Orthorhombic SnGeSeTe from first principles

The starting structure is that of SnGeSe2 (Pmc2_1), with half of the Se replaced by Te in one ordered arrangement.

VASP relaxed the cell in rev-vdW-DF2, with PBE PAW potentials (Ge_d, Se, Sn_d, Te), a 500 eV cutoff, Gaussian smearing of 0.02 eV. That geometry also served for the hybrid HSE06@PBE (GPAW) and GLLB-SC (GPAW).

Computing times, on virtual CPUs of a shared server
Method | k-points | One run
rev-vdW-DF2 (VASP) | 7×6×3 | not given
GLLB-SC (GPAW) | 7×6×3 | 3.6 min on 2 CPUs
HSE06@PBE (GPAW) | 4×3×2 | 2.4 min on 4 CPUs
One run is the wall time to compute the 8-atom cell from scratch, at fixed geometry with those k-points, plus any analysis of its bands, orbitals and charges, which differs between methods.

The HSE06@PBE k-mesh misses a band edge, which was reached by a step of 0.15 eV along the rev-vdW-DF2 bands. Spin-orbit coupling is left out of the properties listed below, though the crystal holds Te. In rev-vdW-DF2, the valence edge lies off the points of symmetry and was only roughly located, which at times puts the hole mass 10% or more off.

The crystal is orthorhombic (Pmc21). Its primitive cell in extended XYZ format, in Å:
8
Lattice="4.1381 0 0 0 4.7347 0 0 0 11.4169" pbc="T T T"
Ge 0 0.452 7.015
Ge 0 4.283 1.306
Se 2.069 1.173 1.649
Se 2.069 3.562 7.358
Sn 2.069 1.522 4.443
Sn 2.069 3.213 10.152
Te 0 1.135 9.727
Te 0 3.6 4.018

Sn has 1 Se at 2.82 and 4 Te at 2.96 to 3.39 Å; Ge has 2 Se at 2.65 and 2 Te at 2.80 to 3.39 Å.

Band gap (eV): rev-vdW-DF2 gives 0.50, HSE06@PBE gives 0.93, GLLB-SC gives 0.80
Formation energy (eV/atom): rev-vdW-DF2 gives −0.227
Volume per atom (Å³): rev-vdW-DF2 gives 27.96
Harmonic-mean hole mass (m_e): rev-vdW-DF2 gives 0.27, GLLB-SC gives 0.31

In rev-vdW-DF2 the gap is indirect; the valence edge is mainly Te p and Sn s; the conduction edge is mainly Sn p and Ge p.